Computed properties of TaNbNi2Al4 (Cm)

The starting structure is that of TaAl3 (I4/mmm), with 1/3 of the Al replaced by Ni and 1/2 of the Ta replaced by Nb in one ordered arrangement.

Structure relaxed by PBEsol in the program VASP. Relaxed separately: the machine-learned potential PET-OMat-S.

Computing times, on virtual CPUs of a shared server
Method | k-points | One run
PBEsol (VASP) | 10×10×5 | 3.6 min on 2 CPUs
PET-OMat-S | n/a | under 1 s on 1 CPU
One run is the wall time to compute the 8-atom cell from scratch, at fixed geometry with those k-points, plus any analysis of its bands, orbitals and charges, which differs between methods.

A machine-learned potential finds that this structure, once disturbed, distorts and gains at least 12 meV per atom. The density of states is a broadened average over interpolated bands, and can be 20% or more from the value at the Fermi level itself. The properties listed below are for a state with no moment on Ni. The k-mesh alone can make changes of about 3% in the density of states, so its trend here is hardly resolved.

The crystal is monoclinic (Cm). Its primitive cell in JSON:
{"lattice_angstrom": [[-3.3798, -3.4686, 0.0012], [-4.843, -0.0003, 0.0012], [2.9432, 1.2416, -6.8646]], "species": ["Al", "Al", "Al", "Al", "Ni", "Ni", "Nb", "Ta"], "fractional": [[0.4965, 0.4965, 0.7516], [0.7521, 0.7521, 0.1196], [0.5064, 0.5064, 0.2512], [0.7484, 0.7484, 0.6298], [0.2377, 0.2377, 0.8613], [0.2599, 0.2599, 0.386], [0.0042, 0.0042, 0.0052], [0.9948, 0.9948, 0.4952]]}

Formation energy (eV/atom): PBEsol gives −0.244, PET-OMat-S gives −0.250
Volume per atom (Å³): PBEsol gives 14.41, PET-OMat-S gives 14.78
Bulk modulus (GPa): PET-OMat-S gives 139
Density of states at E_F (states/eV per atom): PBEsol gives 0.75

It has no band gap in PBEsol, and the states at the Fermi level are mainly Ni d and Nb d.

At 0 K, PET-OMat-S finds no imaginary vibration in a supercell of 64 atoms.